Relaxed structures: In2SeS

In In2SeS, every In atom was replaced by Al or Ga. Each began in the structure of In2SeS, and the atoms and the lattice relaxed within its symmetry.

Ga2SeS (R3m), relaxed in PBE+D3(BJ) (GPAW) (doubtful):
{"group": "R3m", "cell": {"a": 3.696, "c": 23.441}, "sites": [["Ga", "3a", 0, 0, 0.0504], ["Ga", "3a", 0, 0, 0.9458], ["S", "3a", 0, 0, 0.2339], ["Se", "3a", 0, 0, 0.4359]]}
